Relaxed structures: TiTa2Nb2N5

The amount of O in TiTa2Nb2N5 was varied, by putting it in place of one N atom (next to 2 Nb, 3 Ta and 1 Ti) in cells of 40, 20 and 10 atoms. In each cell the atoms and the lattice relaxed.

O substituting for N (next to 2 Nb, 3 Ta and 1 Ti) in TiTa2Nb2N5 (C2/m), 5% O, relaxed in PBEsol:
40
Lattice="0.0234 -6.8832 4.3169 0.0234 -6.8832 -4.3169 6.9619 -0.0126 -4.3169" pbc="T T T"
N 4.903 -7.687 -6.459
Ti 6.932 -6.852 -6.491
N 6.437 -4.828 -6.482
Nb 6.221 -11.828 -4.317
O 5.617 -9.572 -4.317
N 2.976 -8.265 -4.317
Ta 4.943 -7.357 -4.317
Ta 2.044 -6.3 -4.317
N 4.035 -5.44 -4.317
Nb 6.195 -4.882 -4.317
N 5.564 -2.714 -4.317
Ta 5.533 -2.882 -2.268
Nb 4.34 -12.407 -2.159
Ta 1.503 -10.873 -2.166
N 3.551 -10.351 -2.168
Nb 2.722 -8.285 -2.155
N 4.903 -7.687 -2.175
N 2.102 -6.133 -2.158
Nb 4.316 -5.524 -2.158
N 6.437 -4.828 -2.152
Ta 1.48 -3.99 -2.15
Nb 2.699 -1.402 -2.162
N 0.572 -8.895 -2.139
Ti 6.932 -6.852 -2.143
N 3.528 -3.468 -2.149
Ta 5.556 -9.766 -2.049
N 1.409 -11.108 0
Ti 3.432 -10.312 0
Nb 0.929 -8.949 0
N 2.992 -8.282 0
Ta 4.957 -7.409 0
N 0.038 -6.941 0
Ta 2.057 -6.323 0
N 4.045 -5.435 0
N 1.385 -4.252 0
Ti 3.32 -3.421 0
Nb 0.847 -2.099 0
N 0.022 -0.069 0
N 0.572 -8.895 2.139
N 2.102 -6.133 2.158

O substituting for N (next to 2 Nb, 3 Ta and 1 Ti) in TiTa2Nb2N5 (C2/m), 10% O, relaxed in PBEsol:
20
Lattice="-3.4663 -3.418 -2.1735 3.4917 -3.4557 2.2106 -3.4246 -3.4639 6.5262" pbc="T T T"
O -1.364 -2.666 -0.024
Nb -0.743 -4.903 0.115
N -4.849 -6.128 2.147
Nb -2.639 -5.519 2.11
N 0.573 -1.994 2.086
Ti -0.119 -6.892 2.189
Ta 1.432 -3.938 2.221
N -3.413 -3.468 2.169
N -0.515 -4.875 2.299
Ta -1.387 -2.887 2.262
Ta -4.855 -6.282 4.215
N -2.87 -5.457 4.303
Ta -1.987 -7.434 4.394
N 1.424 -4.262 4.375
N -3.966 -8.238 4.489
Nb -0.726 -4.862 4.467
Nb -2.52 -5.513 6.464
N -3.411 -3.522 6.531
N -2.032 -7.68 6.583
Ti -0.006 -6.881 6.585

O substituting for N (next to 2 Nb, 3 Ta and 1 Ti) in TiTa2Nb2N5 (C2/m), 20% O, relaxed in PBEsol:
10
Lattice="0 0 4.3131 -3.4861 -3.4461 2.1565 3.5041 -3.4531 -2.1565" pbc="T T T"
N 1.402 -4.246 0
Ti 3.359 -3.515 0
Nb 0.895 -2.031 0
N -0.481 -4.902 2.157
Ta 1.423 -3.913 2.157
Ta -1.446 -2.923 2.157
N 0.532 -2.005 2.157
Nb -0.746 -4.877 4.313
O -1.354 -2.609 4.313
N -0.008 -0.028 4.313
